Computed properties of MoRh3Ga2 (P4/mmm)

This crystal was built from VRh3Ga2 (P4/mmm) by replacing V by Mo.

The geometry is from r2SCAN (our DFT code, 500 eV cutoff) under symmetry constraints. Values from the hybrid HSE06 (our DFT code), PBEsol (our DFT code) and the machine-learned potential PET-OMat-S follow a separate relaxation.

Computing times, on virtual CPUs of a shared AMD EPYC server
Method | k-points | One run
r2SCAN (our DFT code) | 12×12×4 | 48 s on 1 CPU
r2SCAN (VASP) | 12×12×4 | not given
PBEsol (our DFT code) | 12×12×4 | 27 s on 1 CPU
MS2 (VASP) | 12×12×4 | not given
mBEEF (VASP) | 12×12×4 | not given
HSE06 (our DFT code) | 10×10×3 | 30 s on 4 CPUs
HSEsol (our DFT code) | 10×10×3 | 37 s on 4 CPUs
PET-OMat-S | n/a | under 1 s on 1 CPU
One run is the wall time to compute the 6-atom cell from scratch, at fixed geometry with those k-points, plus any analysis of its bands, orbitals and charges, which differs between methods.

HSE06 tends to make a metal's bands too wide and its moments too large, so a GGA is often nearer to measurement. The density of states is a broadened average over interpolated bands, and can be 20% or more from the value at the Fermi level itself.

data_MoRh3Ga2
_symmetry_space_group_name_H-M 'P4/mmm'
_symmetry_Int_Tables_number 123
_cell_length_a 2.859
_cell_length_b 2.859
_cell_length_c 10.155
_cell_angle_alpha 90
_cell_angle_beta 90
_cell_angle_gamma 90
loop_
_atom_site_label
_atom_site_fract_x
_atom_site_fract_y
_atom_site_fract_z
Mo1 0 0 0
Ga1 0 0 0.3412
Rh1 0.5 0.5 0.5
Rh2 0.5 0.5 0.1828

Formation energy (eV/atom): r2SCAN gives −0.532, HSE06 gives −0.677, PBEsol gives −0.526, PET-OMat-S gives −0.485
Volume per atom (Å³): r2SCAN gives 13.83, HSE06 gives 13.68, PBEsol gives 13.68, PET-OMat-S gives 14.21
Bulk modulus (GPa): HSE06 gives 248, PBEsol gives 240, PET-OMat-S gives 205
Density of states at E_F (states/eV per atom): r2SCAN gives 0.47, HSE06 gives 0.29, PBEsol gives 0.48
Shear modulus (GPa): PBEsol gives 100, PET-OMat-S gives 90
Debye temperature from elasticity (K): PBEsol gives 420, PET-OMat-S gives 400
Highest phonon at Γ (cm⁻¹): r2SCAN gives 241, HSE06 gives 256, PBEsol gives 242, PET-OMat-S gives 230

It has no band gap in r2SCAN, and the states at the Fermi level are mainly Rh d and Mo d. It has none in HSE06 or HSEsol either. The hybrid HSEsol in our DFT code disagrees on the shear modulus, giving 133 GPa.

At 0 K, r2SCAN finds no imaginary vibration at the zone centre.